Computed properties of Nb2Pd3Pt3 (Pmmn)

This crystal was built from NbPd3 (I4/mmm) by making a 2 + 2 superlattice of Pd and Pt (100) planes.

How was it computed?
The geometry is from r2SCAN (our DFT code, 500 eV cutoff) under symmetry constraints. Values from the hybrid HSE06 (our DFT code) and the machine-learned potential MACE-MPA-0 follow a separate relaxation.

Computing times, on virtual CPUs of a shared AMD EPYC server
Method | k-points | One run
r2SCAN (our DFT code) | 8×4×4 | 74 s on 2 CPUs
r2SCAN (VASP) | 8×4×4 | not given
r2SCAN+D3(BJ) (our DFT code) | 8×4×4 | 63 s on 2 CPUs
HSE06 (our DFT code) | 8×4×4 | 86 s on 12 CPUs
MACE-MPA-0 | n/a | under 1 s on 1 CPU
One run is the wall time to compute the 16-atom cell from scratch, at fixed geometry with those k-points, plus any analysis of its bands, orbitals and charges, which differs between methods.

HSE06 tends to make a metal's bands too wide and its moments too large, so a GGA is often nearer to measurement. The density of states is a broadened average over interpolated bands, and can be 20% or more from the value at the Fermi level itself.

Where are the atoms?
The crystal is orthorhombic (Pmmn). Its primitive cell in POSCAR format:
Nb2Pd3Pt3
1.0
-3.9279 0 0
0 0 -7.8459
0 -8.0267 0
Nb Pt Pd
4 6 6
Direct
0 0.9974 0
0 0.5027 0
0.5 0.2473 0.5
0.5 0.7526 0.5
0 0.0034 0.5
0.5 0.7466 0
0.5 0.002 0.7511
0 0.748 0.2511
0.5 0.002 0.2489
0 0.748 0.7489
0 0.4971 0.5
0.5 0.2529 0
0.5 0.4982 0.7486
0 0.2518 0.2486
0.5 0.4982 0.2514
0 0.2518 0.7514

What does the calculation predict?
Property | Method and value
Formation energy (eV/atom) | r2SCAN gives −0.595, HSE06 gives −0.699, MACE-MPA-0 gives −0.561
Volume per atom (Å³) | r2SCAN gives 15.46, HSE06 gives 15.30, MACE-MPA-0 gives 15.87
Bulk modulus (GPa) | MACE-MPA-0 gives 235
Density of states within 0.4 eV of E_F (states/eV per atom) | r2SCAN gives 0.49, HSE06 gives 0.35

It has no band gap in r2SCAN, and the states at the Fermi level are mainly Nb d and Pt d. It has none in HSE06 either.

What is known of its stability?
At 0 K, MACE-MPA-0 finds no imaginary vibration in a supercell of 32 atoms.